Crystal record: CdSnCu2Se4 (C2)

This crystal was modelled from CdSnZn2O4 (Imm2; itself made from SnO by substitution) by replacing Zn by Cu, then replacing O by Se.

How was it computed?
The geometry is from PBE+D3(BJ) (VASP, 520 eV cutoff) under symmetry constraints.

Computing times, on virtual CPUs of a shared server
Method | k-points | One run
PBE+D3(BJ) (VASP) | 5×5×4 | 97 s on 16 CPUs
r2SCAN+D3(BJ) (VASP) | 5×5×4 | 11 min on 8 CPUs
HSE06 (VASP) | 3×3×2 | 11 min on 16 CPUs
One run is the wall time to compute the 16-atom cell from scratch, at fixed geometry with those k-points, plus any analysis of its bands, orbitals and charges, which differs between methods.

An atom moved by 1.0 Å as the cell relaxed, so its bonds may not be those that it was built with. The cell's proportions changed by 45% as it relaxed. The relaxed crystal lies within 0.1 Å of the higher symmetry I-4m2. In a test of crystals so near a higher symmetry, about one in twenty had stopped over 1 meV per atom short of its minimum. The density of states is a broadened average over interpolated bands, and can be 20% or more from the value at the Fermi level itself.

Where are the atoms?
The crystal is monoclinic (C2). Its 16-atom cell in POSCAR format:
CdSnCu2Se4
1.0
-2.7423 2.7504 3.8859
2.7423 -2.7504 3.8859
7.5516 7.5342 0
Se Cu Cd Sn
8 4 2 2
Direct
0.1263 0.6254 0.9834
0.1265 0.1248 0.2638
0.6254 0.1263 0.0166
0.6248 0.6265 0.2362
0.6263 0.1254 0.4834
0.6265 0.6248 0.7638
0.1254 0.6263 0.5166
0.1248 0.1265 0.7362
0.6229 0.1229 0.25
0.625 0.625 0
0.1229 0.6229 0.75
0.125 0.125 0.5
0.1243 0.6243 0.25
0.6243 0.1243 0.75
0.1247 0.1247 0
0.6247 0.6247 0.5

What does the calculation predict?
Method | Formation energy (eV/atom) | Volume per atom (Å³) | Density of states within 0.4 eV of E_F (states/eV per atom)
PBE+D3(BJ) | −0.214 | 20.12 | 0.47

It has no band gap in PBE+D3(BJ), and the states at the Fermi level are mainly Se p and Cu d.

What has been measured?
A sample of this composition has been made, with a cell that fits I-42m (Wang et al., 2015).